Relaxed structures: TlSbSn2O6

Films of TlSbSn2O6 with (010) faces were cut to different thicknesses. Each has the bulk's composition, and bare surfaces. Indices refer to the conventional cell of the ordered crystal (Amm2). The in-plane lattice was held at the bulk's, and all atoms relaxed.

The (010) surface of TlSbSn2O6 (Amm2), 5.8 Å film, relaxed in PBEsol (Quantum ESPRESSO) (doubtful):
20
Lattice="5.8898 0 0 0 8.1254 0 0 0 18.4995" pbc="T T F"
Tl 0.46 0 5.256
O 0.822 2.43 6.322
O 0.822 5.695 6.322
Sb 1.977 4.063 6.513
O 0.406 0 7.609
Sn 0.849 1.867 8.294
Sn 0.849 6.258 8.294
O 1.218 4.063 8.354
O 2.819 1.773 8.516
O 2.819 6.352 8.516
O 5.764 1.773 9.984
O 5.764 6.352 9.984
O 4.163 4.063 10.145
Sn 3.793 1.867 10.206
Sn 3.793 6.258 10.206
O 3.351 0 10.89
Sb 4.921 4.063 11.986
O 3.767 2.43 12.177
O 3.767 5.695 12.177
Tl 3.405 0 13.243

The (010) surface of TlSbSn2O6 (Amm2), 8.6 Å film, relaxed in PBEsol (Quantum ESPRESSO):
30
Lattice="5.8898 0 0 0 8.1254 0 0 0 21.3805" pbc="T T F"
Sb 1.179 4.063 5.841
O 0.124 2.405 6.125
O 0.124 5.721 6.125
Tl 3.392 0 7.385
O 5.864 0 7.832
O 1.252 4.063 7.835
Sn 0.498 1.97 8.05
Sn 0.498 6.155 8.05
O 2.184 1.621 9.033
O 2.184 6.505 9.033
O 4.969 2.451 9.357
O 4.969 5.675 9.357
Tl 0.453 0 10.69
O 3.867 0 10.69
Sn 3.314 1.944 10.69
O 3.483 4.063 10.69
Sb 5.556 4.063 10.69
Sn 3.314 6.182 10.69
O 4.969 2.451 12.024
O 4.969 5.675 12.024
O 2.184 1.621 12.348
O 2.184 6.505 12.348
Sn 0.498 1.97 13.331
Sn 0.498 6.155 13.331
O 5.864 0 13.548
O 1.252 4.063 13.545
Tl 3.392 0 13.996
O 0.124 2.405 15.255
O 0.124 5.721 15.255
Sb 1.179 4.063 15.539
